Relaxed structures: CdO

One point defect at a time was put into strained CdO: Cd vacancy; O interstitial. The perfect cell has 36 atoms. Its lattice was held, and the atoms relaxed.

CdO (P63mc), under -1% of biaxial strain in the (0001) plane, relaxed in PBEsol (Quantum ESPRESSO):
{"group": "P6_3mc", "cell": {"a": 3.601, "c": 5.759}, "sites": [["Cd", "2b", "1/3", "2/3", 0.0011], ["O", "2b", "1/3", "2/3", 0.6186]]}

A neutral Cd vacancy in CdO (P63mc), under -1% of biaxial strain in the (0001) plane, 36-atom cell, spin-polarized, relaxed in PBEsol (Quantum ESPRESSO):
{"group": "R3m", "cell": {"a": 10.804, "c": 17.277}, "sites": [["Cd", "3a", 0, 0, 0.5954], ["Cd", "3a", 0, 0, 0.9386], ["Cd", "9b", 0.1046, 0.5523, 0.1139], ["Cd", "9b", 0.1082, 0.2165, 0.1133], ["Cd", "9b", 0.1099, 0.2199, 0.7697], ["Cd", "18c", 0.0079, 0.336, 0.9438], ["O", "3a", 0, 0, 0.0658], ["O", "3a", 0, 0, 0.4585], ["O", "3a", 0, 0, 0.727], ["O", "9b", 0.098, 0.549, 0.903], ["O", "9b", 0.0984, 0.5492, 0.2444], ["O", "9b", 0.1103, 0.2206, 0.8985], ["O", "18c", 0.0032, 0.3335, 0.0713]]}

A neutral O interstitial in CdO (P63mc), under -1% of biaxial strain in the (0001) plane, 36-atom cell, relaxed in PBEsol (Quantum ESPRESSO):
37
Lattice="5.4019 -3.1188 5.7591 -5.4019 -3.1188 5.7591 0 -6.2376 -5.7591" pbc="T T T"
O 1.781 -7.367 -3.47
O -1.821 -7.344 -3.495
O -0.039 -4.215 -3.47
O -0.07 -8.371 -0.655
O -1.833 -5.316 -0.656
O -3.612 -8.379 -0.598
O 3.673 -8.307 -0.632
O 1.75 -5.284 -0.612
O 0.096 -2.106 -0.634
Cd 1.782 -7.411 -0.068
Cd -0.076 -4.192 -0.07
Cd -1.817 -7.343 0.087
O 1.75 -7.39 2.132
O -0.076 -4.227 2.13
O 3.622 -4.203 2.116
O -0.023 -10.494 2.283
O -1.848 -7.36 2.288
O -3.649 -4.214 2.282
Cd 1.781 -5.264 2.58
Cd -3.654 -8.403 2.942
Cd -0.018 -8.391 2.893
Cd 3.53 -8.361 2.918
Cd -1.825 -5.26 2.892
Cd -0.026 -2.201 2.918
O 2.504 -5.727 4.786
O 1.738 -4.414 4.777
O -0.006 -8.369 5.082
O -1.798 -5.261 5.082
Cd -1.829 -7.349 5.687
Cd 0.033 -10.407 5.853
Cd 1.772 -7.459 5.885
Cd -3.544 -4.209 5.853
Cd -0.121 -4.177 5.886
Cd 3.786 -4.11 5.87
Cd -0.072 -8.366 8.71
Cd -1.831 -5.321 8.711
Cd 1.794 -5.259 8.728
